SrGe2BrCl5 (Cm)

SrGe2BrCl5 was modelled from PbGe2Br6 (C2/m) by replacing Pb by Sr, then replacing 83.3% of the Br by Cl in an ordered pattern.

How was it computed?
The geometry is from r2SCAN+rVV10 (our DFT code, 500 eV cutoff) under symmetry constraints. Single-point runs followed with the hybrid HSE06 (VASP). Values from rVV10 (our DFT code) follow a separate relaxation.

Computing times, on virtual CPUs of a shared AMD EPYC server
Method | k-points | One run
r2SCAN+rVV10 (our DFT code) | 6×4×6 | 1.7 min on 1 CPU
rVV10 (our DFT code) | 6×4×6 | 79 s on 1 CPU
r2SCAN (VASP) | 6×4×6 | not given
SCAN+rVV10 (VASP) | 6×4×6 | not given
DD-r2SCANH (VASP) | 4×2×4 | not given
HSE06 (VASP) | 4×2×4 | not given
One run is the wall time to compute the 9-atom cell from scratch, at fixed geometry with those k-points, plus any analysis of its bands, orbitals and charges, which differs between methods. One run of DD-r2SCANH (VASP) leaves out the run for its permittivity. Semilocal runs correct the energies, forces and stresses of HSE06 (VASP) for a coarse k-mesh, and a single run's time leaves them out.

A machine-learned potential finds that this structure, once disturbed, distorts and gains at least 13 meV per atom. The formation energy's elemental references include the Br2 molecule. The HSE06 k-mesh is coarse, which can put its gap about 0.05 eV off.

What does the calculation predict?
Property | Method and value
Band gap (eV) | r2SCAN+rVV10 gives 2.97, HSE06 gives 3.64, rVV10 gives 2.48
Formation energy (eV/atom) | r2SCAN+rVV10 gives −1.514, rVV10 gives −1.543
Volume per atom (Å³) | r2SCAN+rVV10 gives 27.36, rVV10 gives 27.80
Harmonic-mean electron mass (m_e) | r2SCAN+rVV10 gives 0.722, HSE06 gives 0.714

In r2SCAN+rVV10 the gap is indirect; the valence edge is mainly Cl p, Br p and Ge s; the conduction edge is mainly Ge p.

What is known of its stability?
At 0 K, r2SCAN+rVV10 finds it unstable, with imaginary vibration at the zone centre (down to 98i cm⁻¹).

Where are the atoms?
data_SrGe2BrCl5
_symmetry_space_group_name_H-M 'Cm'
_symmetry_Int_Tables_number 8
_cell_length_a 16.762
_cell_length_b 4.098
_cell_length_c 7.17
_cell_angle_alpha 90
_cell_angle_beta 90.45
_cell_angle_gamma 90
loop_
_atom_site_label
_atom_site_fract_x
_atom_site_fract_y
_atom_site_fract_z
Ge1 0.3261 0 0.7229
Ge2 0.6626 0 0.3572
Cl1 0.1868 0 0.1243
Cl2 0.8526 0 0.9491
Cl3 0.1427 0 0.6147
Br1 0.82 0 0.4414
Cl4 0.4682 0 0.6681
Cl5 0.5126 0 0.1957
Sr1 0.0284 0 0.9268